Monoclinic BeCdZn2S4 from first principles

BeCdZn2S4 was derived from BeZnTe2 (Cm) by replacing 50% of the Be by Cd in an ordered pattern, then replacing Te by S.

How was it computed?
We optimised the atoms and lattice with plane-wave r2SCAN in our DFT code, keeping the symmetry. We then ran the hybrid HSE06 (our DFT code) on the result. For comparison we relaxed it with PBEsol (our DFT code).

Computing times, on virtual CPUs of a shared Intel Xeon server
Method | k-points | One run
r2SCAN (our DFT code) | 7×7×4 | 3.5 min on 1 CPU
PBEsol (our DFT code) | 7×7×4 | 3.2 min on 1 CPU
MGGAC (VASP) | 7×7×4 | not given
HSE06 (our DFT code) | 4×4×2 | 3.3 min on 1 CPU
DD-RSH-CAM (our DFT code) | 4×4×2 | 3 min on 1 CPU
One run is the wall time to compute the 8-atom cell from scratch, at fixed geometry with those k-points, plus any analysis of its bands, orbitals and charges, which differs between methods. One run of DD-RSH-CAM (our DFT code) leaves out the run for its permittivity.

The formation energy's elemental references include the S8 molecule.

What does the calculation predict?
Band gap (eV): r2SCAN gives 2.62, HSE06 gives 3.23, PBEsol gives 2.05
Formation energy (eV/atom): r2SCAN gives −0.958, PBEsol gives −0.801
Volume per atom (Å³): r2SCAN gives 19.51, PBEsol gives 19.10
Mean static permittivity: r2SCAN gives 8.8, PBEsol gives 9.1
Bulk modulus (GPa): PBEsol gives 76
Harmonic-mean electron mass (m_e): r2SCAN gives 0.224, PBEsol gives 0.198

In r2SCAN the gap is direct; the valence edge is mainly S p; the conduction edge is mainly S s and Zn s.

What is known of its stability?
At 0 K, r2SCAN finds no imaginary vibration at the zone centre.

Where are the atoms?
The crystal is monoclinic, Cm (No. 8), with a = 12.671 Å, b = 3.784 Å, c = 6.604 Å, β = 99.6°. Its sites are Cd 2a (0.5024, 0, 0.514); Be 2a (0.2555, 0, 0.760); Zn 2a (0.9996, 0, 0.000), 2a (0.7502, 0, 0.249); S 2a (0.8126, 0, 0.925), 2a (0.5642, 0, 0.178), 2a (0.3017, 0, 0.459), 2a (0.0890, 0, 0.723). Be has 4 S at 2.08 to 2.24 Å; Zn has 4 S at 2.30 to 2.40 Å; Cd has 4 S at 2.48 to 2.51 Å.